Relaxed structures: BaSrAl4

In BaSrAl4, every Al atom was replaced by Si or Ga. Each began in the structure of BaSrAl4, and the atoms and the lattice relaxed within its symmetry.

BaSrAl4 (F-43m), relaxed in AM05 (Quantum ESPRESSO):
{"group": "F-43m", "cell": {"a": 8.299}, "sites": [["Al", "16e", 0.1251, 0.1251, 0.6251], ["Ba", "4a", 0, 0, 0], ["Sr", "4c", 0.25, 0.25, 0.25]]}

BaSrAl4 (F-43m), relaxed in r2SCAN+D3(BJ) (GPAW):
{"group": "F-43m", "cell": {"a": 8.347}, "sites": [["Al", "16e", 0.125, 0.125, 0.625], ["Ba", "4a", 0, 0, 0], ["Sr", "4c", 0.25, 0.25, 0.25]]}

BaSrAl4 (F-43m), relaxed in MS-PBEl (VASP):
{"group": "F-43m", "cell": {"a": 8.42}, "sites": [["Al", "16e", 0.1253, 0.1253, 0.6253], ["Ba", "4a", 0, 0, 0], ["Sr", "4c", 0.25, 0.25, 0.25]]}

BaSrSi4 (F-43m), relaxed in PBEsol (our DFT code):
{"group": "F-43m", "cell": {"a": 8.142}, "sites": [["Ba", "4a", 0, 0, 0], ["Si", "16e", 0.142, 0.142, 0.642], ["Sr", "4c", 0.25, 0.25, 0.25]]}

BaSrSi4 (F-43m), relaxed in AM05 (Quantum ESPRESSO):
{"group": "F-43m", "cell": {"a": 8.155}, "sites": [["Ba", "4a", 0, 0, 0], ["Si", "16e", 0.1421, 0.1421, 0.6421], ["Sr", "4c", 0.25, 0.25, 0.25]]}

BaSrSi4 (F-43m), relaxed in r2SCAN+D3(BJ) (GPAW):
{"group": "F-43m", "cell": {"a": 8.332}, "sites": [["Ba", "4a", 0, 0, 0], ["Si", "16e", 0.146, 0.146, 0.646], ["Sr", "4c", 0.25, 0.25, 0.25]]}

BaSrSi4 (F-43m), relaxed in MS-PBEl (VASP):
{"group": "F-43m", "cell": {"a": 8.417}, "sites": [["Ba", "4a", 0, 0, 0], ["Si", "16e", 0.1463, 0.1463, 0.6463], ["Sr", "4c", 0.25, 0.25, 0.25]]}

BaSrSi4 (F-43m), relaxed in HSE06 (our DFT code):
{"group": "F-43m", "cell": {"a": 8.355}, "sites": [["Ba", "4a", 0, 0, 0], ["Si", "16e", 0.1462, 0.1462, 0.6462], ["Sr", "4c", 0.25, 0.25, 0.25]]}

BaSrGa4 (F-43m), relaxed in PBEsol (our DFT code):
{"group": "F-43m", "cell": {"a": 8.194}, "sites": [["Ba", "4a", 0, 0, 0], ["Ga", "16e", 0.1248, 0.1248, 0.6248], ["Sr", "4c", 0.25, 0.25, 0.25]]}

BaSrGa4 (F-43m), relaxed in AM05 (Quantum ESPRESSO):
{"group": "F-43m", "cell": {"a": 8.211}, "sites": [["Ba", "4a", 0, 0, 0], ["Ga", "16e", 0.1248, 0.1248, 0.6248], ["Sr", "4c", 0.25, 0.25, 0.25]]}

BaSrGa4 (F-43m), relaxed in r2SCAN+D3(BJ) (GPAW):
{"group": "F-43m", "cell": {"a": 8.251}, "sites": [["Ba", "4a", 0, 0, 0], ["Ga", "16e", 0.1247, 0.1247, 0.6247], ["Sr", "4c", 0.25, 0.25, 0.25]]}

BaSrGa4 (F-43m), relaxed in MS-PBEl (VASP):
{"group": "F-43m", "cell": {"a": 8.304}, "sites": [["Ba", "4a", 0, 0, 0], ["Ga", "16e", 0.1247, 0.1247, 0.6247], ["Sr", "4c", 0.25, 0.25, 0.25]]}

BaSrGa4 (F-43m), relaxed in HSE06 (our DFT code):
{"group": "F-43m", "cell": {"a": 8.338}, "sites": [["Ba", "4a", 0, 0, 0], ["Ga", "16e", 0.1248, 0.1248, 0.6248], ["Sr", "4c", 0.25, 0.25, 0.25]]}

BaSrSi4 (F-43m), held on the lattice of BaSrAl4, relaxed in r2SCAN (our DFT code):
{"group": "F-43m", "cell": {"a": 8.391}, "sites": [["Ba", "4a", 0, 0, 0], ["Si", "16e", 0.1469, 0.1469, 0.6469], ["Sr", "4c", 0.25, 0.25, 0.25]]}

BaSrSi4 (F-43m), held on the lattice of BaSrAl4, relaxed in PBEsol (our DFT code):
{"group": "F-43m", "cell": {"a": 8.298}, "sites": [["Ba", "4a", 0, 0, 0], ["Si", "16e", 0.1442, 0.1442, 0.6442], ["Sr", "4c", 0.25, 0.25, 0.25]]}

BaSrSi4 (F-43m), held on the lattice of BaSrAl4, relaxed in AM05 (Quantum ESPRESSO):
{"group": "F-43m", "cell": {"a": 8.299}, "sites": [["Ba", "4a", 0, 0, 0], ["Si", "16e", 0.1442, 0.1442, 0.6442], ["Sr", "4c", 0.25, 0.25, 0.25]]}

BaSrSi4 (F-43m), held on the lattice of BaSrAl4, relaxed in r2SCAN+D3(BJ) (GPAW):
{"group": "F-43m", "cell": {"a": 8.348}, "sites": [["Ba", "4a", 0, 0, 0], ["Si", "16e", 0.1462, 0.1462, 0.6462], ["Sr", "4c", 0.25, 0.25, 0.25]]}

BaSrSi4 (F-43m), held on the lattice of BaSrAl4, relaxed in MS-PBEl (VASP):
{"group": "F-43m", "cell": {"a": 8.421}, "sites": [["Ba", "4a", 0, 0, 0], ["Si", "16e", 0.1464, 0.1464, 0.6464], ["Sr", "4c", 0.25, 0.25, 0.25]]}

BaSrSi4 (F-43m), held on the lattice of BaSrAl4, relaxed in HSE06 (our DFT code):
{"group": "F-43m", "cell": {"a": 8.394}, "sites": [["Ba", "4a", 0, 0, 0], ["Si", "16e", 0.1467, 0.1467, 0.6467], ["Sr", "4c", 0.25, 0.25, 0.25]]}
